Sr2CoIn2O6 (C2/m)

Sr2CoIn2O6 was derived from Sr2CoB2O6 (C2/m) by replacing B by In.

VASP relaxed the cell in r2SCAN, with PBE PAW potentials (O, Co, Sr_sv, In_d), a 520 eV cutoff, Gaussian smearing of 0.1 eV. That geometry also served for the hybrid HSE06 (VASP) and PBEsol+SOC (VASP). A copy was also relaxed with PBEsol (VASP).

Computing times, on virtual CPUs of a shared Intel Xeon server
Method | k-points | One run
r2SCAN (VASP) | 7×7×6 | not given
PBEsol (VASP) | 7×7×6 | not given
PBEsol+SOC (VASP) | 7×7×6 | not given
TPSS (VASP) | 7×7×6 | not given
OFR2 (VASP) | 7×7×6 | not given
HSE06 (VASP) | 4×4×3 | not given
PBEsol+DMFT (w2dynamics) | 6×6×6 | 18 min on 8 CPUs
One run is the wall time to compute the 11-atom cell from scratch, at fixed geometry with those k-points, plus any analysis of its bands, orbitals and charges, which differs between methods. DMFT's k-points and times are for primitive cells, which can have fewer atoms, and one run covers its bands and all the iterations of its loop.

An atom moved by 0.9 Å as the cell relaxed, so its bonds may not be those that it was built with. A machine-learned potential finds that this structure, once disturbed, distorts and gains at least 244 meV per atom. The density of states is a broadened average over interpolated bands, and can be 20% or more from the value at the Fermi level itself. The spins were started parallel, and another order may lie lower.

Monoclinic, C2/m (No. 12), with a = 9.826 Å, b = 6.143 Å, c = 6.092 Å, β = 113.8°
In 4i (0.420, 0, 0.206)
O 4i (0.203, 0, 0.017), 8j (0.070, 0.253, 0.292)
Co 2a (0, 0, 0)
Sr 4i (0.198, 0, 0.615)

Band gap (eV): r2SCAN gives 0.02, HSE06 gives 1.53, PBEsol gives 0.00, PBEsol+SOC gives 0.00
Formation energy (eV/atom): r2SCAN gives −1.831, PBEsol gives −1.610
Spin moment per atom (μB): r2SCAN gives 0.27, HSE06 gives 0.27, PBEsol gives 0.28, PBEsol+SOC gives 0.28
Volume per atom (Å³): r2SCAN gives 15.29, PBEsol gives 14.94
Density of states within 0.4 eV of E_F (states/eV per atom): PBEsol gives 0.34, PBEsol+SOC gives 0.28

The r2SCAN gap is so narrow that the bands may be crossed or inverted. Dynamical mean-field theory (PBEsol+DMFT in w2dynamics; U = 8.1 eV and J = 0.88 eV on Co d; a static U of 8 eV on O p) describes the paramagnet at 600 K. Such results depend on U and J, and a gap is typically 0.6 eV off. The paramagnet is an insulator, whose states are 88% Co d just below the gap and 1% just above. It has a gap of about 0.9 eV and unscreened d moments of up to 2.8 μB.

At 0 K, the machine-learned potential PET-OMat-S finds it unstable, with imaginary vibration at the zone centre (down to 85i cm⁻¹).